Relaxed structures: Ba2SrCaS4

In Ba2SrCaS4, every Ca atom was replaced by Mg, Zn or Cd. Each began in the structure of Ba2SrCaS4, and the atoms and the lattice relaxed within its symmetry.

Ba2SrCaS4 (P2/m), relaxed in AM05 (Quantum ESPRESSO):
{"group": "P2/m", "cell": {"a": 7.468, "b": 4.313, "c": 7.498, "beta": 109.38}, "sites": [["Ba", "1a", 0, 0, 0], ["Ba", "1e", 0.5, 0.5, 0], ["Ca", "1g", 0.5, 0, 0.5], ["S", "2m", 0.2495, 0, 0.7311], ["S", "2n", 0.2628, 0.5, 0.2722], ["Sr", "1f", 0, 0.5, 0.5]]}

Ba2SrCaS4 (P2/m), relaxed in MS-B86bl (VASP):
{"group": "P2/m", "cell": {"a": 7.592, "b": 4.383, "c": 7.62, "beta": 109.39}, "sites": [["Ba", "1a", 0, 0, 0], ["Ba", "1e", 0.5, 0.5, 0], ["Ca", "1g", 0.5, 0, 0.5], ["S", "2m", 0.2498, 0, 0.7331], ["S", "2n", 0.2618, 0.5, 0.2701], ["Sr", "1f", 0, 0.5, 0.5]]}

Ba2SrCaS4 (P2/m), relaxed in r2SCAN+SOC (our DFT code):
{"group": "P2/m", "cell": {"a": 7.52, "b": 4.343, "c": 7.556, "beta": 109.36}, "sites": [["Ba", "1a", 0, 0, 0], ["Ba", "1e", 0.5, 0.5, 0], ["Ca", "1g", 0.5, 0, 0.5], ["S", "2m", 0.2496, 0, 0.7312], ["S", "2n", 0.2629, 0.5, 0.2722], ["Sr", "1f", 0, 0.5, 0.5]]}

Ba2SrMgS4 (P2/m), unstable to distortion according to a learned potential, relaxed in r2SCAN+SOC (our DFT code):
{"group": "P2/m", "cell": {"a": 7.384, "b": 4.277, "c": 7.425, "beta": 109.35}, "sites": [["Ba", "1a", 0, 0, 0], ["Ba", "1e", 0.5, 0.5, 0], ["Mg", "1g", 0.5, 0, 0.5], ["S", "2m", 0.2562, 0, 0.7239], ["S", "2n", 0.2737, 0.5, 0.2832], ["Sr", "1f", 0, 0.5, 0.5]]}

Ba2SrZnS4 (P2/m), unstable to distortion according to a learned potential, relaxed in PBEsol (our DFT code):
{"group": "P2/m", "cell": {"a": 7.388, "b": 4.114, "c": 7.449, "beta": 110.97}, "sites": [["Ba", "1a", 0, 0, 0], ["Ba", "1f", 0, 0.5, 0.5], ["S", "2m", 0.2608, 0, 0.7604], ["S", "2n", 0.3002, 0.5, 0.291], ["Sr", "1e", 0.5, 0.5, 0], ["Zn", "1g", 0.5, 0, 0.5]]}

Ba2SrZnS4 (P2/m), unstable to distortion according to a learned potential, relaxed in r2SCAN+SOC (our DFT code):
{"group": "P2/m", "cell": {"a": 7.539, "b": 4.138, "c": 7.598, "beta": 111.37}, "sites": [["Ba", "1a", 0, 0, 0], ["Ba", "1f", 0, 0.5, 0.5], ["S", "2m", 0.2572, 0, 0.7646], ["S", "2n", 0.3019, 0.5, 0.2929], ["Sr", "1e", 0.5, 0.5, 0], ["Zn", "1g", 0.5, 0, 0.5]]}

Ba2SrCdS4 (P2/m), relaxed in PBEsol (our DFT code):
{"group": "P2/m", "cell": {"a": 7.354, "b": 4.254, "c": 7.401, "beta": 110.25}, "sites": [["Ba", "1a", 0, 0, 0], ["Ba", "1f", 0, 0.5, 0.5], ["Cd", "1g", 0.5, 0, 0.5], ["S", "2m", 0.2671, 0, 0.753], ["S", "2n", 0.2819, 0.5, 0.2721], ["Sr", "1e", 0.5, 0.5, 0]]}

Ba2SrCdS4 (P2/m), relaxed in AM05 (Quantum ESPRESSO):
{"group": "P2/m", "cell": {"a": 7.414, "b": 4.27, "c": 7.463, "beta": 110.44}, "sites": [["Ba", "1a", 0, 0, 0], ["Ba", "1f", 0, 0.5, 0.5], ["Cd", "1g", 0.5, 0, 0.5], ["S", "2m", 0.2659, 0, 0.7551], ["S", "2n", 0.2833, 0.5, 0.2732], ["Sr", "1e", 0.5, 0.5, 0]]}

Ba2SrCdS4 (P2/m), relaxed in MS-B86bl (VASP):
{"group": "P2/m", "cell": {"a": 7.546, "b": 4.326, "c": 7.588, "beta": 110.51}, "sites": [["Ba", "1a", 0, 0, 0], ["Ba", "1f", 0, 0.5, 0.5], ["Cd", "1g", 0.5, 0, 0.5], ["S", "2m", 0.2629, 0, 0.7557], ["S", "2n", 0.2824, 0.5, 0.2735], ["Sr", "1e", 0.5, 0.5, 0]]}

Ba2SrCdS4 (P2/m), relaxed in r2SCAN+SOC (our DFT code):
{"group": "P2/m", "cell": {"a": 7.462, "b": 4.305, "c": 7.486, "beta": 110.07}, "sites": [["Ba", "1a", 0, 0, 0], ["Ba", "1f", 0, 0.5, 0.5], ["Cd", "1g", 0.5, 0, 0.5], ["S", "2m", 0.2682, 0, 0.7523], ["S", "2n", 0.2815, 0.5, 0.2716], ["Sr", "1e", 0.5, 0.5, 0]]}
